Crystal record: Pb3Hg2S5 (I4/mmm)

The starting structure is that of PbS (Fm-3m), with 2/5 of the Pb replaced by Hg in one ordered arrangement.

Method
HSE06: hybrid DFT (our DFT code), gave the structure
r2SCAN: meta-GGA DFT (our DFT code), relaxed for itself
HISS+SOC: hybrid DFT (our DFT code), relaxed for itself

Computing times, on virtual CPUs of a shared AMD EPYC server
Method | k-points | One run
HSE06 (our DFT code) | 6×6×6 | 42 s on 8 CPUs
r2SCAN (our DFT code) | 6×6×6 | 59 s on 1 CPU
r2SCAN+rVV10 (our DFT code) | 6×6×6 | 33 s on 1 CPU
TASK (VASP) | 6×6×6 | not given
HISS+SOC (our DFT code) | 4×4×4 | 2.7 min on 8 CPUs
One run is the wall time to compute the 10-atom cell from scratch, at fixed geometry with those k-points, plus any analysis of its bands, orbitals and charges, which differs between methods. Semilocal runs correct the energies, forces and stresses of HISS+SOC (our DFT code) for a coarse k-mesh, and a single run's time leaves them out.

A machine-learned potential finds that this structure, once disturbed, distorts and gains at least 36 meV per atom. The formation energy's elemental references include the S8 molecule. HISS is a doubly range-separated hybrid on PBE, with exact exchange only at middle range.

Structure
The crystal is tetragonal (I4/mmm). Its primitive cell in JSON:
{"lattice_angstrom": [[0.0, -4.1952, 0.0], [-4.1952, 0.0, 0.0], [2.0976, -2.0976, -13.9795]], "species": ["S", "S", "S", "S", "S", "Hg", "Hg", "Pb", "Pb", "Pb"], "fractional": [[0.707, 0.293, 0.586], [0.109, 0.891, 0.7819], [0.5, 0.5, 0.0], [0.891, 0.109, 0.2181], [0.293, 0.707, 0.414], [0.7969, 0.2031, 0.4063], [0.2031, 0.7969, 0.5937], [0.6076, 0.3924, 0.7848], [0.0, 0.0, 0.0], [0.3924, 0.6076, 0.2152]]}

Stability
At 0 K, PBEsol in our DFT code finds it unstable, with imaginary vibration at the zone centre (down to 46i cm⁻¹).

Properties
Property | HSE06 | r2SCAN | HISS+SOC
Band gap (eV) | 0.67 | 0.24 | 0.81
Formation energy (eV/atom) | −0.342 | −0.433 | n/a
Volume per atom (Å³) | 24.60 | 24.65 | 24.25
Harmonic-mean electron mass (m_e) | 0.229 | n/a | n/a